Computed properties of MnNbSe3 (P21/m)

MnNbSe3 was built from MnVSe3 (P21/m) by replacing V by Nb.

Our DFT code relaxed the cell in rVV10, with our DFT code's soft PAW datasets, plane waves to 420 eV, Gaussian smearing of 0.1 eV. A copy was also relaxed with r2SCAN+rVV10 (our DFT code).

Computing times, on virtual CPUs of a shared AMD EPYC server
Method | k-points | One run
rVV10 (our DFT code) | 5×9×4 | 2.1 min on 2 CPUs
r2SCAN+rVV10 (our DFT code) | 5×9×4 | 96 s on 2 CPUs
HISS (our DFT code) | 3×5×2 | 4.6 min on 2 CPUs
HSE06 (VASP) | 3×5×2 | not given
PBEsol+DMFT (w2dynamics) | 10×6×4 | not given
One run is the wall time to compute the 10-atom cell from scratch, at fixed geometry with those k-points, plus any analysis of its bands, orbitals and charges, which differs between methods. DMFT's k-points and times are for primitive cells, which can have fewer atoms, and one run covers its bands and all the iterations of its loop.

The formation energy's elemental references include antiferromagnetic fcc Mn. The density of states is a broadened average over interpolated bands, and can be 20% or more from the value at the Fermi level itself. Bulk MnNbSe3 was computed with one antiparallel order, which can lower its symmetry. At its relaxed geometry under rVV10, the parallel order ends about 240 meV per magnetic atom higher, and no other order was tried. The geometry comes from the rVV10 functional, which tends to make lattice constants too large, by up to about 3%. A review of the runs doubts the density of states, formation energy and volume per atom from r2SCAN+rVV10 (our DFT code), as this method may have relaxed the cell to another structure than the given one.

The crystal is monoclinic (P21/m). Its primitive cell in extended XYZ format, in Å:
10
Lattice="7.0107 0 0.0376 0 3.4631 0 -3.303 0 8.7874" pbc="T T T"
Nb -0.245 2.597 7.615
Nb 3.952 0.866 1.21
Mn -0.492 2.597 4.559
Mn 4.2 0.866 4.266
Se 2.819 2.597 3.002
Se 0.888 0.866 5.823
Se 2.113 2.597 8.713
Se 1.594 0.866 0.112
Se 4.447 2.597 6
Se -0.74 0.866 2.825

Property | Method and value
Formation energy (eV/atom) | rVV10 gives −0.620, r2SCAN+rVV10 gives −0.907
Volume per atom (Å³) | rVV10 gives 21.38, r2SCAN+rVV10 gives 20.70
Density of states at E_F (states/eV per atom) | rVV10 gives 0.52, r2SCAN+rVV10 gives 0.54

It has no band gap in rVV10, and the states at the Fermi level are mainly Nb d and Mn d. The hybrid HSE06 in our DFT code has no result, as its electronic state failed the program's own checks. Dynamical mean-field theory (PBEsol+DMFT in w2dynamics; U = 6 eV and J = 0.76 eV on Mn d; U = 3 eV and J = 0.48 eV on Nb d; a static U of 3 eV on Se p) describes the paramagnet at 600 K. Such results depend on U and J, and some true Mott insulators stay metals. The paramagnet is a bad metal, in which d electrons of Mn scatter too strongly to form quasiparticles, so it has no mass enhancement. It has unscreened d moments of up to 3.7 μB.